Computed properties of TaNbGe3As (Cm)

This crystal was built from TaNbAs4 (Cm) by replacing 75% of the As by P in an ordered pattern, then replacing P by Ge.

r2SCAN: meta-GGA DFT (our DFT code), gave the structure
HSE06: hybrid DFT (our DFT code), relaxed for itself
PBEsol: plane-wave DFT (our DFT code), relaxed for itself
RPA@r2SCAN: random-phase approximation (VASP), at the r2SCAN geometry

Computing times, on virtual CPUs of a shared AMD EPYC server
Method | k-points | One run
r2SCAN (our DFT code) | 12×12×6 | 4.2 min on 1 CPU
PBEsol (our DFT code) | 12×12×6 | 3.6 min on 2 CPUs
r2SCAN+SOC (our DFT code) | 12×12×6 | 4.7 min on 4 CPUs
HSE06 (our DFT code) | 11×11×6 | 4.2 min on 8 CPUs
RPA@r2SCAN (VASP) | n/a | not given
One run is the wall time to compute the 6-atom cell from scratch, at fixed geometry with those k-points, plus any analysis of its bands, orbitals and charges, which differs between methods. The RPA's time for a cell covers about twenty starts of its program, on the primitive cell and several k-meshes, which count as one run.

The cell's proportions changed by 25% as it relaxed. The RPA's numerical error is about 5 meV per atom in a crystal with a clear gap and 15 in one without, or at times three times that, so it doesn't resolve smaller differences. HSE06 tends to make a metal's bands too wide and its moments too large, so a GGA is often nearer to measurement. The density of states is a broadened average over interpolated bands, and can be 20% or more from the value at the Fermi level itself.

The crystal is monoclinic (Cm). Its primitive cell in fractional coordinates:
a, b, c = 5.105, 5.105, 8.312 Å; α, β, γ = 115.44°, 115.44°, 33.49°
As 0.0158 0.0158 0.6716
Ge 0.2914 0.2914 0.7194
Ge 0.5479 0.5479 0.3046
Ge 0.7705 0.7705 0.0883
Nb 0.3107 0.3107 0.3959
Ta 0.0055 0.0055 0.996

At 0 K, r2SCAN finds no imaginary vibration at the zone centre.

Property | r2SCAN | HSE06 | PBEsol | RPA@r2SCAN
Formation energy (eV/atom) | −0.083 | −0.154 | −0.169 | −0.109
Volume per atom (Å³) | 17.80 | 17.56 | 17.31 | n/a
Density of states at E_F (states/eV per atom) | 0.52 | 0.40 | 0.53 | n/a
Highest phonon at Γ (cm⁻¹) | 264 | n/a | 268 | n/a

It has no band gap in r2SCAN. It has none in HSE06 either. The machine-learned potential MACE-MPA-0 has no result, as it relaxes the crystal to another structure.